Computed properties of MnGaAl (P42/mmc)

The starting structure is a calculated one from the Alexandria database (agm003606651).

Method
The geometry is from r2SCAN (VASP, 500 eV cutoff) under symmetry constraints. Values from PBEsol (GPAW), the machine-learned potential SevenNet-l3i5 and AM05 (VASP) follow a separate relaxation.

Computing times, on virtual CPUs of a shared Intel Xeon server
Method | k-points | One run
r2SCAN (VASP) | 9×9×7 | not given
r2SCAN (GPAW) | 9×9×7 | 4.1 min on 8 CPUs
PBEsol (GPAW) | 9×9×7 | 4 min on 2 CPUs
AM05 (VASP) | 9×9×7 | not given
r2SCAN+SOC (VASP) | 9×9×7 | not given
LAK (VASP) | 9×9×7 | not given
SevenNet-l3i5 | n/a | under 1 s on 1 CPU
PBEsol+DMFT (w2dynamics) | 10×10×8 | not given
One run is the wall time to compute the 6-atom cell from scratch, at fixed geometry with those k-points, plus any analysis of its bands, orbitals and charges, which differs between methods. DMFT's k-points and times are for primitive cells, which can have fewer atoms, and one run covers its bands and all the iterations of its loop.

r2SCAN tends to overstate a metal's moments. The formation energy's elemental references include antiferromagnetic fcc Mn. The density of states is a broadened average over interpolated bands, and can be 20% or more from the value at the Fermi level itself. Bulk MnGaAl was computed with parallel spins. At its relaxed geometry under PBEsol, the lower of two antiparallel starts ends within 15 meV per magnetic atom, so the true order is left open. That test may not hold for r2SCAN, which finds much larger moments.

Properties
Property | r2SCAN | PBEsol | SevenNet-l3i5 | AM05
Formation energy (eV/atom) | −0.171 | −0.187 | −0.294 | −0.184
Spin moment per atom (μB) | 0.67 | 0.42 | n/a | 0.42
Volume per atom (Å³) | 16.22 | 15.56 | 15.94 | 15.37
Bulk modulus (GPa) | 95 | 115 | 102 | n/a
Density of states at E_F (states/eV per atom) | 0.41 | 0.48 | n/a | 0.49
Shear modulus (GPa) | 65 | 76 | 53 | n/a
Debye temperature from elasticity (K) | 461 | 496 | 419 | n/a

It has no band gap in r2SCAN, and the states at the Fermi level are mainly Mn d. The hybrid HSE06 in the program VASP has no result, as it failed a test of convergence. Dynamical mean-field theory (PBEsol+DMFT in w2dynamics; U = 6 eV and J = 0.76 eV on Mn d) describes the paramagnet at 600 K. Such results depend on U and J. The paramagnet is a metal whose quasiparticles are damped, so its mass enhancement is rough. It has a mass enhancement of 3.1 and unscreened d moments of up to 1.4 μB.

Stability
At 0 K, SevenNet-l3i5 finds no imaginary vibration in a supercell of 48 atoms.

Structure
The crystal is tetragonal (P42/mmc). Its primitive cell in POSCAR format:
MnGaAl
1.0
4.2986 0 0
0 4.2986 0
0 0 5.2667
Al Mn Ga
2 2 2
Direct
0 0.5 0.5
0.5 0 0
0 0 0.25
0 0 0.75
0 0.5 0
0.5 0 0.5